Relaxed structures: MgCd2Zn3O6

In MgCd2Zn3O6, one Cd atom in 4 (site 1 of 2) was replaced by Cu, In or Hg. All runs used one cell of 24 atoms, in which the atoms and the lattice relaxed.

MgCd2Zn3O6 (Pm), relaxed in r2SCAN:
{"group": "Pm", "cell": {"a": 5.721, "b": 3.313, "c": 8.333, "beta": 90.14}, "sites": [["Cd", "1a", 0.9995, 0, 0.0069], ["Cd", "1b", 0.4999, 0.5, 0.0086], ["Mg", "1a", 0.3319, 0, 0.6566], ["O", "1a", 0.0002, 0, 0.2704], ["O", "1a", 0.3336, 0, 0.8892], ["O", "1a", 0.6652, 0, 0.5812], ["O", "1b", 0.1686, 0.5, 0.5812], ["O", "1b", 0.5002, 0.5, 0.2716], ["O", "1b", 0.8328, 0.5, 0.8874], ["Zn", "1a", 0.6677, 0, 0.3465], ["Zn", "1b", 0.1656, 0.5, 0.3465], ["Zn", "1b", 0.8349, 0.5, 0.654]]}

MgCd2Zn3O6 (Pm), relaxed in PBEsol:
{"group": "Pm", "cell": {"a": 5.711, "b": 3.311, "c": 8.314, "beta": 90.17}, "sites": [["Cd", "1a", 0.999, 0, 0.0069], ["Cd", "1b", 0.5, 0.5, 0.0092], ["Mg", "1a", 0.3317, 0, 0.6565], ["O", "1a", 0.0002, 0, 0.27], ["O", "1a", 0.3337, 0, 0.8905], ["O", "1a", 0.6662, 0, 0.5812], ["O", "1b", 0.1678, 0.5, 0.5808], ["O", "1b", 0.5003, 0.5, 0.2718], ["O", "1b", 0.8326, 0.5, 0.8875], ["Zn", "1a", 0.668, 0, 0.3461], ["Zn", "1b", 0.1654, 0.5, 0.3457], ["Zn", "1b", 0.835, 0.5, 0.6538]]}

MgCd2Zn3O6 (Pm), relaxed in r2SCAN+D4:
{"group": "Pm", "cell": {"a": 5.7, "b": 3.302, "c": 8.315, "beta": 90.15}, "sites": [["Cd", "1a", 0.9995, 0, 0.0072], ["Cd", "1b", 0.4999, 0.5, 0.0088], ["Mg", "1a", 0.3319, 0, 0.6565], ["O", "1a", 0.0002, 0, 0.2705], ["O", "1a", 0.3336, 0, 0.8889], ["O", "1a", 0.665, 0, 0.5811], ["O", "1b", 0.1688, 0.5, 0.5812], ["O", "1b", 0.5002, 0.5, 0.2716], ["O", "1b", 0.8328, 0.5, 0.8871], ["Zn", "1a", 0.6676, 0, 0.3466], ["Zn", "1b", 0.1656, 0.5, 0.3466], ["Zn", "1b", 0.8349, 0.5, 0.6539]]}

Cu substituting for Cd (site 1 of 2) in MgCd2Zn3O6 (Pm), 1 in 4, spin-polarized, relaxed in r2SCAN:
24
Lattice="-5.5998 3.3274 -0.1927 5.5998 3.3274 0.1927 -0.2789 3.3274 -8.1859" pbc="T T T"
O -0.985 4.902 -7.414
O -4.082 6.655 -7.423
O -0.985 8.408 -7.414
O 1.769 6.655 -7.208
Zn -1.086 4.98 -5.461
Mg 1.625 3.327 -5.277
Zn 4.514 5.003 -5.268
Mg 1.683 6.655 -5.291
O -2.034 3.327 -4.86
O -4.853 4.968 -4.878
O -2.055 6.655 -4.883
O 0.747 5.014 -4.686
Zn -2.065 3.327 -2.915
Zn 0.687 1.62 -2.729
Zn 3.533 3.327 -2.714
Zn 0.687 5.035 -2.729
O -3.009 4.988 -2.315
O -0.211 3.327 -2.222
O 2.591 4.994 -2.122
O -0.267 6.655 -1.998
Cd -2.637 1.703 -0.153
Cu -5.406 3.327 -0.231
Cd -2.637 4.951 -0.153
Cd 0.209 3.327 -0.087

Cu substituting for Cd (site 1 of 2) in MgCd2Zn3O6 (Pm), 1 in 4, spin-polarized, relaxed in PBEsol:
24
Lattice="-5.6612 3.288 -0.0197 5.6612 3.288 0.0197 -0.0284 3.288 -8.2082" pbc="T T T"
Cu -5.659 6.576 -8.218
O -0.884 4.799 -7.373
O -3.925 6.576 -7.374
O -0.884 8.353 -7.373
O 1.872 6.576 -7.301
Mg 1.827 3.288 -5.381
Zn -0.945 4.916 -5.411
Zn 4.717 4.948 -5.391
Mg 1.852 6.576 -5.367
O -1.907 3.288 -4.801
O -4.741 4.924 -4.763
O -1.902 6.576 -4.83
O 0.92 4.94 -4.744
Zn -1.894 3.288 -2.851
Zn -4.765 4.899 -2.802
Zn 0.896 4.965 -2.782
Zn -1.863 6.576 -2.846
O -2.842 4.936 -2.254
O -0.017 3.288 -2.216
O 2.819 4.928 -2.234
O -0.03 6.576 -2.044
Cd -0.008 3.288 -0.051
Cd -2.811 4.922 -0.084
Cd 2.85 4.942 -0.064

In substituting for Cd (site 1 of 2) in MgCd2Zn3O6 (Pm), 1 in 4, relaxed in r2SCAN:
24
Lattice="-5.7389 3.324 -0.0097 5.7389 3.324 0.0097 -0.0139 3.324 -8.3072" pbc="T T T"
O -0.945 4.937 -7.402
O -3.908 6.648 -7.405
O 1.899 6.648 -7.388
O -0.945 8.359 -7.402
Mg 1.895 3.324 -5.42
Zn -0.951 4.98 -5.411
Zn 4.788 4.992 -5.402
Mg 1.897 6.648 -5.447
O -1.927 3.324 -4.857
O -1.918 6.648 -4.855
O -4.781 4.98 -4.835
O 0.958 4.992 -4.825
Zn -1.911 3.324 -2.885
Zn -4.787 4.993 -2.868
Zn 0.952 4.979 -2.859
Zn -1.918 6.648 -2.875
O -0.005 3.324 -2.279
O -2.868 4.986 -2.293
O 2.871 4.987 -2.283
O -0.004 6.648 -2.135
Cd 0.004 3.324 -0.085
Cd -2.878 4.99 -0.098
Cd 2.861 4.982 -0.088
In 5.729 3.324 0.006

In substituting for Cd (site 1 of 2) in MgCd2Zn3O6 (Pm), 1 in 4, relaxed in PBEsol:
24
Lattice="-5.731 3.3221 -0.0117 5.731 3.3221 0.0117 -0.0169 3.3221 -8.2884" pbc="T T T"
O -0.951 4.941 -7.387
O -3.9 6.644 -7.4
O 1.895 6.644 -7.381
O -0.951 8.348 -7.387
Mg 1.891 3.322 -5.406
Zn -0.95 4.977 -5.396
Zn 4.781 4.989 -5.385
Mg 1.892 6.644 -5.433
O -1.92 3.322 -4.845
O -4.779 4.977 -4.823
O 0.952 4.989 -4.811
O -1.91 6.644 -4.843
Zn -1.908 3.322 -2.875
Zn -4.783 4.99 -2.859
Zn -1.916 6.644 -2.865
Zn 0.948 4.976 -2.847
O -0.006 3.322 -2.267
O -2.865 4.982 -2.287
O 2.866 4.984 -2.275
O -0.005 6.644 -2.135
Cd 0.003 3.322 -0.085
Cd -2.874 4.987 -0.104
Cd 2.857 4.979 -0.092
In 5.717 3.322 0.005

In substituting for Cd (site 1 of 2) in MgCd2Zn3O6 (Pm), 1 in 4, relaxed in r2SCAN+D4:
24
Lattice="-5.7191 3.3132 -0.0102 5.7191 3.3132 0.0102 -0.0146 3.3132 -8.2879" pbc="T T T"
O -0.943 4.923 -7.382
O -3.894 6.626 -7.384
O 1.892 6.626 -7.369
O -0.943 8.33 -7.382
Mg 1.888 3.313 -5.406
Zn -0.948 4.964 -5.398
Zn 4.771 4.976 -5.388
Mg 1.89 6.626 -5.435
O -1.922 3.313 -4.846
O -4.763 4.964 -4.824
O 0.956 4.976 -4.814
O -1.912 6.626 -4.843
Zn -1.905 3.313 -2.88
Zn -4.771 4.976 -2.863
Zn 0.948 4.964 -2.853
Zn -1.911 6.626 -2.868
O -0.005 3.313 -2.276
O -2.858 4.969 -2.288
O 2.861 4.97 -2.278
O -0.004 6.626 -2.13
Cd 0.003 3.313 -0.088
Cd -2.868 4.973 -0.1
Cd 2.851 4.967 -0.09
In 5.709 3.313 0.007

Hg substituting for Cd (site 1 of 2) in MgCd2Zn3O6 (Pm), 1 in 4, relaxed in r2SCAN:
24
Lattice="-5.7101 3.3072 -0.0018 5.7101 3.3072 0.0018 -0.0023 3.3072 -8.3991" pbc="T T T"
O -3.797 6.614 -7.464
O -0.961 4.968 -7.414
O 1.905 6.614 -7.447
O -0.961 8.261 -7.414
Mg 1.884 3.307 -5.531
Zn -0.946 4.955 -5.477
Zn 4.764 4.967 -5.475
Mg 1.894 6.614 -5.507
O -1.916 3.307 -4.85
O -4.745 4.967 -4.877
O 0.965 4.955 -4.876
O -1.924 6.614 -4.883
Zn -1.897 3.307 -2.894
Zn 0.963 4.933 -2.924
Zn -4.747 4.989 -2.926
Zn -1.926 6.614 -2.932
O 0.005 6.614 -2.38
O -2.851 4.964 -2.264
O 2.859 4.958 -2.262
O 0.005 3.307 -2.245
Hg -0.018 6.614 -0.188
Cd -2.854 4.969 -0.064
Cd 2.856 4.953 -0.062
Cd -0.003 3.307 -0.037

Hg substituting for Cd (site 1 of 2) in MgCd2Zn3O6 (Pm), 1 in 4, relaxed in PBEsol:
24
Lattice="-5.7011 3.3057 -0.0042 5.7011 3.3057 0.0042 -0.0058 3.3057 -8.3797" pbc="T T T"
O -3.791 6.611 -7.46
O -0.964 4.969 -7.398
O 1.9 6.611 -7.441
O -0.964 8.254 -7.398
Mg 1.878 3.306 -5.517
Zn -0.947 4.953 -5.462
Zn 4.754 4.964 -5.458
Mg 1.887 6.611 -5.494
O -4.744 4.964 -4.865
O 0.957 4.953 -4.861
O -1.918 6.611 -4.87
O -1.909 3.306 -4.841
Zn -1.894 3.306 -2.886
Zn 0.959 4.931 -2.911
Zn -4.742 4.986 -2.915
Zn -1.923 6.611 -2.92
O 0.004 6.611 -2.368
O -2.847 4.961 -2.262
O 2.854 4.956 -2.258
O 0.003 3.306 -2.238
Hg -0.022 6.611 -0.18
Cd -2.847 4.967 -0.072
Cd 2.854 4.95 -0.068
Cd -0.003 3.306 -0.041

Hg substituting for Cd (site 1 of 2) in MgCd2Zn3O6 (Pm), 1 in 4, relaxed in r2SCAN+D4:
24
Lattice="-5.6886 3.2953 -0.0017 5.6886 3.2953 0.0017 -0.0021 3.2953 -8.3831" pbc="T T T"
O -0.957 4.948 -7.397
O -3.785 6.591 -7.449
O 1.898 6.591 -7.429
O -0.957 8.233 -7.397
Mg 1.877 3.295 -5.522
Zn -0.942 4.936 -5.465
Zn 4.746 4.95 -5.464
Mg 1.887 6.591 -5.495
O -4.726 4.949 -4.868
O 0.963 4.937 -4.866
O -1.918 6.591 -4.874
O -1.909 3.295 -4.839
Zn -1.889 3.295 -2.888
Zn 0.961 4.914 -2.92
Zn -4.728 4.972 -2.921
Zn -1.92 6.591 -2.929
O 0.005 6.591 -2.38
O -2.839 4.946 -2.258
O 2.849 4.94 -2.257
O 0.005 3.295 -2.239
Hg -0.02 6.591 -0.195
Cd 2.845 4.934 -0.064
Cd -2.843 4.951 -0.066
Cd -0.003 3.295 -0.038
